CrMnIrNi (Pmmm)

CrMnIrNi was modelled from VMnIrNi (Pmmm) by replacing V by Cr.

How was it computed?
We optimised the atoms and lattice with plane-wave PBEsol in VASP, keeping the symmetry. We then ran the hybrid HSE06 (our DFT code) on the result. For comparison we relaxed it with the machine-learned potential PET-OMat-S.

Computing times, on virtual CPUs of a shared AMD EPYC server
Method | k-points | One run
PBEsol (VASP) | 11×11×11 | not given
r2SCAN (our DFT code) | 11×11×11 | 48 s on 1 CPU
HSE06 (our DFT code) | 9×9×9 | 45 s on 4 CPUs
RPA@PBEsol (VASP) | n/a | not given
PET-OMat-S | n/a | under 1 s on 1 CPU
PBEsol+DMFT (w2dynamics) | 16×16×14 | not given
One run is the wall time to compute the 4-atom cell from scratch, at fixed geometry with those k-points, plus any analysis of its bands, orbitals and charges, which differs between methods. The RPA's time for a cell covers about twenty starts of its program, on the primitive cell and several k-meshes, which count as one run. DMFT's k-points and times are for primitive cells, which can have fewer atoms, and one run covers its bands and all the iterations of its loop.

The properties listed below are for a state without spin. A further run found that under PBEsol a magnetic state lies lower, so the missing moment comes from the set-up and isn't that functional's prediction. Bulk CrMnIrNi was computed without spin, since parallel spins gain little or nothing in it. At its relaxed geometry under PBEsol, an antiparallel start keeps its moments and ends about 35 meV per magnetic atom lower, so the moment, gap and stability given are not the ground state's. The formation energy's elemental references include antiferromagnetic fcc Mn. HSE06 tends to make a metal's bands too wide and its moments too large, so a GGA is often nearer to measurement. The density of states is a broadened average over interpolated bands, and can be 20% or more from the value at the Fermi level itself.

Where are the atoms?
data_CrMnIrNi
_symmetry_space_group_name_H-M 'Pmmm'
_symmetry_Int_Tables_number 47
_cell_length_a 3.53
_cell_length_b 3.56
_cell_length_c 3.658
_cell_angle_alpha 90
_cell_angle_beta 90
_cell_angle_gamma 90
loop_
_atom_site_label
_atom_site_fract_x
_atom_site_fract_y
_atom_site_fract_z
Cr1 0 0 0
Mn1 0.5 0.5 0
Ni1 0 0.5 0.5
Ir1 0.5 0 0.5

What is known of its stability?
At 0 K, PBEsol finds it unstable, with imaginary vibration at the zone centre (down to 37i cm⁻¹), though r2SCAN in our DFT code finds no imaginary vibration at the zone centre. The RPA's numerical error is about 5 meV per atom in a crystal with a clear gap and 15 in one without (40 in a magnetic metal), or at times three times that, so it doesn't resolve smaller differences. Its formation energies count from magnetic elements whose own energies can be 0.1 to 0.2 eV per atom off. In RPA@PBEsol (VASP), at the PBEsol geometry and so with some strain energy, this crystal's formation energy from the elements is −0.081 eV/atom.

What does the calculation predict?
Formation energy (eV/atom): PBEsol gives −0.085, PET-OMat-S gives −0.159
Volume per atom (Å³): PBEsol gives 11.49, PET-OMat-S gives 12.36
Bulk modulus (GPa): PET-OMat-S gives 90
Density of states at E_F (states/eV per atom): PBEsol gives 1.07, HSE06 gives 0.54
Shear modulus (GPa): PET-OMat-S gives 119

It has no band gap in PBEsol, and the states at the Fermi level are mainly Mn d and Cr d. It has none in HSE06 either. r2SCAN in our DFT code disagrees on the bulk modulus, giving 303 GPa. Dynamical mean-field theory (PBEsol+DMFT in w2dynamics; U = 4.5 eV and J = 0.7 eV on Cr d; U = 6 eV and J = 0.76 eV on Mn d; U = 8.5 eV and J = 0.93 eV on Ni d) describes the paramagnet at 600 K. Such results depend on U and J. The paramagnet is a metal whose quasiparticles are damped, so its mass enhancement is rough. It has a mass enhancement of 2.0 and unscreened d moments of up to 1.3 μB.